Relaxed structures: Au3Bi3In2Sn

In Au3Bi3In2Sn, a fraction x of the Bi atoms was replaced by Cu. Every composition used one cell of 9 atoms with 3 of these sites, and the atoms and the lattice relaxed.

Au3CuBi2In2Sn (P3m1), relaxed in PBE (GPAW):
{"group": "P3m1", "cell": {"a": 4.618, "c": 12.313}, "sites": [["Au", "1a", 0, 0, 0.6601], ["Au", "1b", "1/3", "2/3", 0.9757], ["Au", "1c", "2/3", "1/3", 0.3549], ["Bi", "1b", "1/3", "2/3", 0.2764], ["Bi", "1c", "2/3", "1/3", 0.0841], ["Cu", "1a", 0, 0, 0.4341], ["In", "1a", 0, 0, 0.9015], ["In", "1c", "2/3", "1/3", 0.5715], ["Sn", "1b", "1/3", "2/3", 0.7417]]}
